Relaxed structures: Sn2C3Si3

A uniaxial stress strained Sn2C3Si3 along [001]. Positive strain is tensile. Indices refer to the conventional cell of the ordered crystal (Cm). The atoms and the rest of the lattice relaxed, so that the only stress is the imposed one.

Sn2C3Si3 (Cm), relaxed in LDA (CP2K):
{"group": "Cm", "cell": {"a": 11.277, "b": 3.409, "c": 6.162, "beta": 97.26}, "sites": [["C", "2a", 0.1899, 0.5, 0.4938], ["C", "2a", 0.248, 0.5, 0.285], ["C", "2a", 0.482, 0.5, 0.0239], ["Si", "2a", 0.0212, 0.5, 0.5041], ["Si", "2a", 0.4198, 0.5, 0.2986], ["Si", "2a", 0.4622, 0, 0.8576], ["Sn", "2a", 0.179, 0, 0.0926], ["Sn", "2a", 0.2479, 0, 0.6944]]}

Sn2C3Si3 (Cm), +0.75% uniaxial strain along [001], relaxed in r2SCAN (VASP):
{"group": "Cm", "cell": {"a": 11.401, "b": 3.463, "c": 6.286, "beta": 97.14}, "sites": [["C", "2a", 0.1891, 0.5, 0.4927], ["C", "2a", 0.2491, 0.5, 0.2865], ["C", "2a", 0.4812, 0.5, 0.0245], ["Si", "2a", 0.0205, 0.5, 0.5025], ["Si", "2a", 0.4207, 0.5, 0.2999], ["Si", "2a", 0.4624, 0, 0.8569], ["Sn", "2a", 0.1794, 0, 0.0942], ["Sn", "2a", 0.2476, 0, 0.6928]]}

Sn2C3Si3 (Cm), +0.75% uniaxial strain along [001], relaxed in PBEsol (VASP):
{"group": "Cm", "cell": {"a": 11.352, "b": 3.42, "c": 6.303, "beta": 96.7}, "sites": [["C", "2a", 0.1889, 0.5, 0.49], ["C", "2a", 0.2485, 0.5, 0.2873], ["C", "2a", 0.4805, 0.5, 0.0248], ["Si", "2a", 0.0212, 0.5, 0.5059], ["Si", "2a", 0.4192, 0.5, 0.2979], ["Si", "2a", 0.4638, 0, 0.8598], ["Sn", "2a", 0.1793, 0, 0.0924], ["Sn", "2a", 0.2485, 0, 0.6918]]}

Sn2C3Si3 (Cm), +0.75% uniaxial strain along [001], relaxed in LDA (CP2K):
{"group": "Cm", "cell": {"a": 11.257, "b": 3.398, "c": 6.208, "beta": 97.12}, "sites": [["C", "2a", 0.1899, 0.5, 0.4933], ["C", "2a", 0.2481, 0.5, 0.286], ["C", "2a", 0.4818, 0.5, 0.0238], ["Si", "2a", 0.0213, 0.5, 0.5044], ["Si", "2a", 0.4198, 0.5, 0.2975], ["Si", "2a", 0.4623, 0, 0.8574], ["Sn", "2a", 0.1792, 0, 0.0928], ["Sn", "2a", 0.2477, 0, 0.6947]]}

Sn2C3Si3 (Cm), +1.5% uniaxial strain along [001], relaxed in r2SCAN (VASP):
{"group": "Cm", "cell": {"a": 11.381, "b": 3.455, "c": 6.333, "beta": 97.02}, "sites": [["C", "2a", 0.1891, 0.5, 0.4923], ["C", "2a", 0.2491, 0.5, 0.2873], ["C", "2a", 0.4811, 0.5, 0.0245], ["Si", "2a", 0.0204, 0.5, 0.5026], ["Si", "2a", 0.4208, 0.5, 0.299], ["Si", "2a", 0.4625, 0, 0.8569], ["Sn", "2a", 0.1797, 0, 0.0944], ["Sn", "2a", 0.2473, 0, 0.693]]}

Sn2C3Si3 (Cm), +1.5% uniaxial strain along [001], relaxed in PBEsol (VASP):
{"group": "Cm", "cell": {"a": 11.327, "b": 3.406, "c": 6.35, "beta": 96.58}, "sites": [["C", "2a", 0.1889, 0.5, 0.4894], ["C", "2a", 0.2486, 0.5, 0.2886], ["C", "2a", 0.4803, 0.5, 0.0246], ["Si", "2a", 0.0213, 0.5, 0.5063], ["Si", "2a", 0.4192, 0.5, 0.2965], ["Si", "2a", 0.464, 0, 0.8594], ["Sn", "2a", 0.1795, 0, 0.0926], ["Sn", "2a", 0.2481, 0, 0.6927]]}

Sn2C3Si3 (Cm), +1.5% uniaxial strain along [001], relaxed in LDA (CP2K):
{"group": "Cm", "cell": {"a": 11.236, "b": 3.386, "c": 6.255, "beta": 96.99}, "sites": [["C", "2a", 0.1899, 0.5, 0.4928], ["C", "2a", 0.2481, 0.5, 0.2871], ["C", "2a", 0.4816, 0.5, 0.0237], ["Si", "2a", 0.0213, 0.5, 0.5048], ["Si", "2a", 0.4198, 0.5, 0.2962], ["Si", "2a", 0.4625, 0, 0.8572], ["Sn", "2a", 0.1794, 0, 0.093], ["Sn", "2a", 0.2474, 0, 0.6952]]}

Sn2C3Si3 (Cm), +2.25% uniaxial strain along [001], relaxed in r2SCAN (VASP):
{"group": "Cm", "cell": {"a": 11.361, "b": 3.448, "c": 6.379, "beta": 96.91}, "sites": [["C", "2a", 0.1892, 0.5, 0.4918], ["C", "2a", 0.2491, 0.5, 0.2882], ["C", "2a", 0.4809, 0.5, 0.0245], ["Si", "2a", 0.0204, 0.5, 0.5026], ["Si", "2a", 0.4208, 0.5, 0.2982], ["Si", "2a", 0.4625, 0, 0.8569], ["Sn", "2a", 0.1799, 0, 0.0946], ["Sn", "2a", 0.2471, 0, 0.6932]]}

Sn2C3Si3 (Cm), +2.25% uniaxial strain along [001], relaxed in PBEsol (VASP):
{"group": "Cm", "cell": {"a": 11.301, "b": 3.392, "c": 6.397, "beta": 96.47}, "sites": [["C", "2a", 0.1889, 0.5, 0.4886], ["C", "2a", 0.2487, 0.5, 0.29], ["C", "2a", 0.48, 0.5, 0.0244], ["Si", "2a", 0.0214, 0.5, 0.5069], ["Si", "2a", 0.4192, 0.5, 0.2949], ["Si", "2a", 0.4643, 0, 0.859], ["Sn", "2a", 0.1797, 0, 0.0926], ["Sn", "2a", 0.2477, 0, 0.6935]]}

Sn2C3Si3 (Cm), +2.25% uniaxial strain along [001], relaxed in LDA (CP2K):
{"group": "Cm", "cell": {"a": 11.213, "b": 3.375, "c": 6.301, "beta": 96.89}, "sites": [["C", "2a", 0.1899, 0.5, 0.4921], ["C", "2a", 0.2482, 0.5, 0.2882], ["C", "2a", 0.4814, 0.5, 0.0236], ["Si", "2a", 0.0214, 0.5, 0.5052], ["Si", "2a", 0.4198, 0.5, 0.2949], ["Si", "2a", 0.4626, 0, 0.857], ["Sn", "2a", 0.1796, 0, 0.0932], ["Sn", "2a", 0.2471, 0, 0.6957]]}

Sn2C3Si3 (Cm), +2.25% uniaxial strain along [001], other dimensions held, relaxed in r2SCAN (VASP):
{"group": "Cm", "cell": {"a": 11.424, "b": 3.471, "c": 6.38, "beta": 97.43}, "sites": [["C", "2a", 0.1894, 0.5, 0.4921], ["C", "2a", 0.249, 0.5, 0.2883], ["C", "2a", 0.4811, 0.5, 0.0246], ["Si", "2a", 0.0206, 0.5, 0.5016], ["Si", "2a", 0.421, 0.5, 0.2985], ["Si", "2a", 0.4623, 0, 0.8563], ["Sn", "2a", 0.1797, 0, 0.095], ["Sn", "2a", 0.2469, 0, 0.6936]]}

Sn2C3Si3 (Cm), +2.25% uniaxial strain along [001], other dimensions held, relaxed in PBEsol (VASP):
{"group": "Cm", "cell": {"a": 11.378, "b": 3.432, "c": 6.397, "beta": 97.0}, "sites": [["C", "2a", 0.1893, 0.5, 0.4893], ["C", "2a", 0.2485, 0.5, 0.2897], ["C", "2a", 0.4804, 0.5, 0.0246], ["Si", "2a", 0.0215, 0.5, 0.5051], ["Si", "2a", 0.4195, 0.5, 0.2959], ["Si", "2a", 0.4638, 0, 0.8588], ["Sn", "2a", 0.1796, 0, 0.0935], ["Sn", "2a", 0.2475, 0, 0.6931]]}

Sn2C3Si3 (Cm), +2.25% uniaxial strain along [001], other dimensions held, relaxed in LDA (CP2K):
{"group": "Cm", "cell": {"a": 11.281, "b": 3.408, "c": 6.301, "beta": 97.41}, "sites": [["C", "2a", 0.1902, 0.5, 0.4926], ["C", "2a", 0.248, 0.5, 0.2881], ["C", "2a", 0.4816, 0.5, 0.0238], ["Si", "2a", 0.0214, 0.5, 0.5038], ["Si", "2a", 0.42, 0.5, 0.2957], ["Si", "2a", 0.4623, 0, 0.8566], ["Sn", "2a", 0.1795, 0, 0.0938], ["Sn", "2a", 0.247, 0, 0.6956]]}
